Trigonal ZrMoSi2 from first principles

This crystal was derived from ZrTaSi2 (R-3m; itself made from TaC by substitution) by replacing Ta by Mo.

PBE: plane-wave DFT (VASP), gave the structure
PET-MAD-S 1.6: machine-learned potential, relaxed for itself

Computing times, on virtual CPUs of a shared server
Method | k-points | One run
PBE (VASP) | 11×11×11 | 50 s on 1 CPU
SCAN (VASP) | 11×11×11 | 2.4 min on 1 CPU
PET-MAD-S 1.6 | n/a | under 1 s on 1 CPU
One run is the wall time to compute the 4-atom cell from scratch, at fixed geometry with those k-points, plus any analysis of its bands, orbitals and charges, which differs between methods.

A machine-learned potential finds that this structure, once disturbed, distorts and gains at least 299 meV per atom. The plasma energy is the unscreened one, from the bands' slopes on the Fermi surface, which was sampled on a fine grid of its own, and not on the k-mesh. It is not the plasmon's energy, which is shifted by transitions between bands. Among metals that have been measured, Drude fits to optical data mostly come within 10% of such values for simple and noble metals. They are up to about 40% lower for transition metals and their compounds, and lower still for strongly correlated ones. The mean over directions is a root mean square, and can be far from the value in any one direction: here the values in the basal plane and along c differ by a factor of up to 1.7. The product ρλ of resistivity and mean free path follows from the Fermi surface alone, which was sampled on a fine grid of its own, and not on the k-mesh. It assumes one mean free path λ for all electrons, and gives neither ρ nor λ by itself. The smaller it is, the less resistivity a thin film's or wire's surfaces add. As a guide to real films it is rough: among metals that have been measured, fits to resistivity against thickness match it for some, and are larger for most, at times tenfold. The mean over directions is a harmonic one, and can be far from the value in any one direction: here the values in the basal plane and along c differ by a factor of up to 3.0.

{"space_group": "R-3m (No. 166, hexagonal axes)", "abc_angstrom": [3.686, 3.686, 17.821], "angles": [90, 90, 120], "sites": [["Si", "6c", 0, 0, 0.2582], ["Zr", "3b", 0, 0, 0.5], ["Mo", "3a", 0, 0, 0]]}

Property | Method and value
Formation energy (eV/atom) | PBE gives −0.255, PET-MAD-S 1.6 gives −0.276
Volume per atom (Å³) | PBE gives 17.47, PET-MAD-S 1.6 gives 17.35
Drude plasma energy (mean over directions), in eV | PBE gives 3.71
Resistivity times mean free path, ρλ (mean over directions), in 10⁻¹⁶ Ω m² | PBE gives 15.4

It has no band gap in PBE, and the states at the Fermi level are mainly Mo d.

At 0 K, PBE finds no imaginary vibration at the zone centre, though PET-MAD-S 1.6 finds it unstable, with imaginary vibration in a supercell of 32 atoms (down to 126i cm⁻¹).